Computed properties of Ba4AuAg2 (C2/m)

The starting structure is a calculated one from the Alexandria database (agm005911800).

Structure relaxed by r2SCAN in our DFT code. Also run on that structure: the hybrid HSE06 (our DFT code). Relaxed separately: PBEsol (our DFT code) and the machine-learned potential PET-OMAD-S.

Computing times, on virtual CPUs of a shared AMD EPYC server
Method | k-points | One run
r2SCAN (our DFT code) | 8×8×6 | 92 s on 2 CPUs
r2SCAN (VASP) | 8×8×6 | not given
PBEsol (our DFT code) | 8×8×6 | 87 s on 2 CPUs
r2SCAN+SOC (our DFT code) | 8×8×6 | 80 s on 6 CPUs
r2SCAN-L (VASP) | 8×8×6 | not given
HSE06 (our DFT code) | 8×8×6 | 56 s on 16 CPUs
HSEsol (our DFT code) | 8×8×6 | 56 s on 16 CPUs
PET-OMAD-S | n/a | under 1 s on 1 CPU
One run is the wall time to compute the 7-atom cell from scratch, at fixed geometry with those k-points, plus any analysis of its bands, orbitals and charges, which differs between methods.

HSE06 tends to make a metal's bands too wide and its moments too large, so a GGA is often nearer to measurement. The density of states is a broadened average over interpolated bands, and can be 20% or more from the value at the Fermi level itself.

Property | Method and value
Formation energy (eV/atom) | r2SCAN gives −0.378, PBEsol gives −0.326, PET-OMAD-S gives −0.272
Volume per atom (Å³) | r2SCAN gives 41.86, PBEsol gives 39.03, PET-OMAD-S gives 39.00
Bulk modulus (GPa) | PBEsol gives 20, PET-OMAD-S gives 20
Density of states at E_F (states/eV per atom) | r2SCAN gives 0.71, HSE06 gives 0.63, PBEsol gives 0.72
Shear modulus (GPa) | PBEsol gives 10, PET-OMAD-S gives 10
Debye temperature from elasticity (K) | PBEsol gives 129, PET-OMAD-S gives 125
Highest phonon at Γ (cm⁻¹) | PBEsol gives 108, PET-OMAD-S gives 101

It has no band gap in r2SCAN. It has none in HSE06 or HSEsol either.

At 0 K, PBEsol finds no imaginary vibration at the zone centre.

The crystal is monoclinic (C2/m). Its primitive cell in extended XYZ format, in Å:
7
Lattice="8.6081 -2.4436 -0.0112 8.6081 2.4436 -0.0112 -1.4841 0 6.967" pbc="T T T"
Ag 3.508 0 2.681
Ag 12.225 0 4.264
Ba 1.513 0 5.631
Ba 14.219 0 1.313
Ba 6.053 0 5.03
Ba 9.679 0 1.915
Au 0 0 0